Relaxed structures: Hg4Zn2SeTe5

In Hg4Zn2SeTe5, a fraction x of the Zn atoms was replaced by Mg. Every composition used one cell of 12 atoms with 2 of these sites, and the atoms and the lattice relaxed.

Hg4Zn2SeTe5 (Cm), relaxed in HSE06:
{"group": "Cm", "cell": {"a": 14.923, "b": 4.491, "c": 12.705, "beta": 115.24}, "sites": [["Hg", "2a", 0.0011, 0, 0.9976], ["Hg", "2a", 0.1535, 0.5, 0.3408], ["Hg", "2a", 0.3355, 0, 0.6646], ["Hg", "2a", 0.3379, 0, 0.1771], ["Se", "2a", 0.4972, 0, 0.3903], ["Te", "2a", 0.0102, 0.5, 0.8709], ["Te", "2a", 0.1625, 0, 0.7037], ["Te", "2a", 0.164, 0, 0.2146], ["Te", "2a", 0.3282, 0.5, 0.0347], ["Te", "2a", 0.3402, 0.5, 0.535], ["Zn", "2a", 0.0015, 0, 0.4948], ["Zn", "2a", 0.1683, 0.5, 0.826]]}

Hg4Zn2SeTe5 (Cm), relaxed in HISS:
{"group": "Cm", "cell": {"a": 14.831, "b": 4.458, "c": 12.625, "beta": 115.25}, "sites": [["Hg", "2a", 0.1618, 0.5, 0.8225], ["Hg", "2a", 0.1648, 0.5, 0.3353], ["Hg", "2a", 0.3459, 0, 0.6591], ["Hg", "2a", 0.4994, 0.5, 0.0025], ["Se", "2a", 0.0025, 0.5, 0.61], ["Te", "2a", 0.1596, 0, 0.4648], ["Te", "2a", 0.1719, 0, 0.965], ["Te", "2a", 0.3362, 0.5, 0.7857], ["Te", "2a", 0.3377, 0.5, 0.2964], ["Te", "2a", 0.4899, 0, 0.1291], ["Zn", "2a", 0.3318, 0, 0.1739], ["Zn", "2a", 0.4985, 0.5, 0.5057]]}

Hg4MgZnSeTe5 (Cm), relaxed in PBEsol:
{"group": "Cm", "cell": {"a": 14.87, "b": 4.5, "c": 12.69, "beta": 115.14}, "sites": [["Hg", "2a", 0.0017, 0, 0.997], ["Hg", "2a", 0.1573, 0.5, 0.3408], ["Hg", "2a", 0.334, 0, 0.1702], ["Hg", "2a", 0.3342, 0, 0.6694], ["Mg", "2a", 0.0023, 0, 0.4883], ["Se", "2a", 0.4949, 0, 0.3797], ["Te", "2a", 0.0114, 0.5, 0.8724], ["Te", "2a", 0.1641, 0, 0.214], ["Te", "2a", 0.1648, 0, 0.7137], ["Te", "2a", 0.3287, 0.5, 0.0339], ["Te", "2a", 0.3366, 0.5, 0.54], ["Zn", "2a", 0.1701, 0.5, 0.8305]]}

Hg4MgZnSeTe5 (Cm), relaxed in HSE06:
{"group": "Cm", "cell": {"a": 15.002, "b": 4.531, "c": 12.804, "beta": 115.16}, "sites": [["Hg", "2a", 0.165, 0.5, 0.8286], ["Hg", "2a", 0.166, 0.5, 0.3315], ["Hg", "2a", 0.3425, 0, 0.6597], ["Hg", "2a", 0.4982, 0.5, 0.0025], ["Mg", "2a", 0.4985, 0.5, 0.5115], ["Se", "2a", 0.004, 0.5, 0.619], ["Te", "2a", 0.1634, 0, 0.4606], ["Te", "2a", 0.1707, 0, 0.9648], ["Te", "2a", 0.3356, 0.5, 0.2882], ["Te", "2a", 0.3356, 0.5, 0.7862], ["Te", "2a", 0.4898, 0, 0.1276], ["Zn", "2a", 0.3305, 0, 0.1697]]}

Hg4MgZnSeTe5 (Cm), relaxed in HISS:
{"group": "Cm", "cell": {"a": 14.905, "b": 4.505, "c": 12.728, "beta": 115.16}, "sites": [["Hg", "2a", 0.1649, 0.5, 0.8288], ["Hg", "2a", 0.1661, 0.5, 0.3311], ["Hg", "2a", 0.3423, 0, 0.6602], ["Hg", "2a", 0.4983, 0.5, 0.0026], ["Mg", "2a", 0.4985, 0.5, 0.5119], ["Se", "2a", 0.004, 0.5, 0.62], ["Te", "2a", 0.164, 0, 0.4603], ["Te", "2a", 0.1706, 0, 0.9646], ["Te", "2a", 0.3354, 0.5, 0.2873], ["Te", "2a", 0.3356, 0.5, 0.7865], ["Te", "2a", 0.4899, 0, 0.1274], ["Zn", "2a", 0.3304, 0, 0.1692]]}

Hg4Mg2SeTe5 (Cm), relaxed in HSE06:
{"group": "Cm", "cell": {"a": 15.099, "b": 4.576, "c": 12.885, "beta": 115.0}, "sites": [["Hg", "2a", 0.0007, 0, 0.0008], ["Hg", "2a", 0.1581, 0.5, 0.3394], ["Hg", "2a", 0.3358, 0, 0.6649], ["Hg", "2a", 0.3369, 0, 0.1771], ["Mg", "2a", 0.0006, 0, 0.4845], ["Mg", "2a", 0.1695, 0.5, 0.8293], ["Se", "2a", 0.4976, 0, 0.3814], ["Te", "2a", 0.0039, 0.5, 0.8746], ["Te", "2a", 0.1629, 0, 0.7012], ["Te", "2a", 0.1645, 0, 0.2146], ["Te", "2a", 0.3325, 0.5, 0.0449], ["Te", "2a", 0.3371, 0.5, 0.5372]]}

Hg4Mg2SeTe5 (Cm), relaxed in HISS:
{"group": "Cm", "cell": {"a": 15.012, "b": 4.553, "c": 12.816, "beta": 114.99}, "sites": [["Hg", "2a", 0.0006, 0, 0.001], ["Hg", "2a", 0.1584, 0.5, 0.3391], ["Hg", "2a", 0.3357, 0, 0.6649], ["Hg", "2a", 0.3371, 0, 0.1773], ["Mg", "2a", 0.0004, 0, 0.4837], ["Mg", "2a", 0.1696, 0.5, 0.8298], ["Se", "2a", 0.4977, 0, 0.3805], ["Te", "2a", 0.0033, 0.5, 0.8749], ["Te", "2a", 0.1629, 0, 0.701], ["Te", "2a", 0.1646, 0, 0.2144], ["Te", "2a", 0.3329, 0.5, 0.0459], ["Te", "2a", 0.3368, 0.5, 0.5374]]}
